Crystal record: CaMg3Te8 (R-3)

This crystal was built from MgTe2 (Pa-3) by replacing 25% of the Mg by Ca in an ordered pattern.

Structure relaxed by r2SCAN in the program VASP. Also run on that structure: the hybrid PBE0@PBE (GPAW). Relaxed separately: PBEsol (GPAW) and the machine-learned potential SevenNet-0.

Computing times, on virtual CPUs of a shared server
Method | k-points | One run
r2SCAN (VASP) | 4×4×4 | not given
PBEsol (GPAW) | 4×4×4 | 2 min on 2 CPUs
PBE0@PBE (GPAW) | 2×2×2 | 76 s on 4 CPUs
SevenNet-0 | n/a | under 1 s on 1 CPU
One run is the wall time to compute the 12-atom cell from scratch, at fixed geometry with those k-points, plus any analysis of its bands, orbitals and charges, which differs between methods.

Spin-orbit coupling is left out of the properties listed below, though the crystal holds Te.

The crystal is trigonal (R-3). Its primitive cell in POSCAR format:
CaMg3Te8
1.0
-5.0876 2.9373 4.1674
0 -5.8746 4.1674
5.0876 2.9373 4.1674
Ca Mg Te
1 3 8
Direct
0 0 0
0.5 0 0.5
0.5 0.5 0
0 0.5 0.5
0.3886 0.3886 0.3886
0.1167 0.5944 0.8793
0.8793 0.1167 0.5944
0.5944 0.8793 0.1167
0.6114 0.6114 0.6114
0.8833 0.4056 0.1207
0.1207 0.8833 0.4056
0.4056 0.1207 0.8833

Ca has 6 Te at 3.16 Å; Mg has 6 Te at 2.94 to 3.02 Å.

Property | r2SCAN | PBE0@PBE | PBEsol | SevenNet-0
Band gap (eV) | 1.58 | 2.69 | 1.20 | n/a
Formation energy (eV/atom) | −0.827 | n/a | −0.668 | −0.676
Volume per atom (Å³) | 31.14 | n/a | 29.92 | 31.43
Bulk modulus (GPa) | n/a | n/a | n/a | 36
Harmonic-mean hole mass (m_e) | 0.54 | n/a | 0.49 | n/a

In r2SCAN the gap is indirect; the valence edge is mainly Te p; the conduction edge is mainly Te p.

At 0 K, SevenNet-0 finds a vibration that is very soft or unstable. Its r2SCAN energy of mixing from MgTe2 and CaTe2 in the Pa-3 structure is +9 meV/atom.